Relaxed structures: Fe3Co2Pt4

In Fe3Co2Pt4, a fraction x of the Fe atoms was replaced by Cu. Every composition used one cell of 9 atoms with 3 of these sites, and the atoms and the lattice relaxed.

Fe2CuCo2Pt4 (C2/m), spin-polarized, relaxed in PBEsol (VASP):
{"group": "C2/m", "cell": {"a": 8.283, "b": 3.765, "c": 7.847, "beta": 107.51}, "sites": [["Co", "4i", 0.1799, 0.5, 0.2408], ["Cu", "2a", 0, 0, 0], ["Fe", "4i", 0.1663, 0.5, 0.5573], ["Pt", "4i", 0.0085, 0, 0.3347], ["Pt", "4i", 0.1651, 0.5, 0.8887]]}

FeCu2Co2Pt4 (Cm), spin-polarized, relaxed in PBEsol (VASP):
{"group": "Cm", "cell": {"a": 8.262, "b": 3.752, "c": 7.883, "beta": 107.27}, "sites": [["Co", "2a", 0.1765, 0.5, 0.2313], ["Co", "2a", 0.3268, 0, 0.769], ["Cu", "2a", 0.1654, 0.5, 0.5546], ["Cu", "2a", 0.4992, 0.5, 0.9983], ["Fe", "2a", 0.3303, 0, 0.4431], ["Pt", "2a", 0.0098, 0, 0.3338], ["Pt", "2a", 0.166, 0.5, 0.8907], ["Pt", "2a", 0.3359, 0, 0.1143], ["Pt", "2a", 0.4902, 0.5, 0.6649]]}

Cu3Co2Pt4 (C2/m), spin-polarized, relaxed in PBEsol (VASP):
{"group": "C2/m", "cell": {"a": 8.213, "b": 3.754, "c": 7.891, "beta": 106.62}, "sites": [["Co", "4i", 0.1689, 0.5, 0.2245], ["Cu", "2a", 0, 0, 0], ["Cu", "4i", 0.1668, 0.5, 0.5529], ["Pt", "4i", 0.0075, 0, 0.3337], ["Pt", "4i", 0.166, 0.5, 0.8882]]}
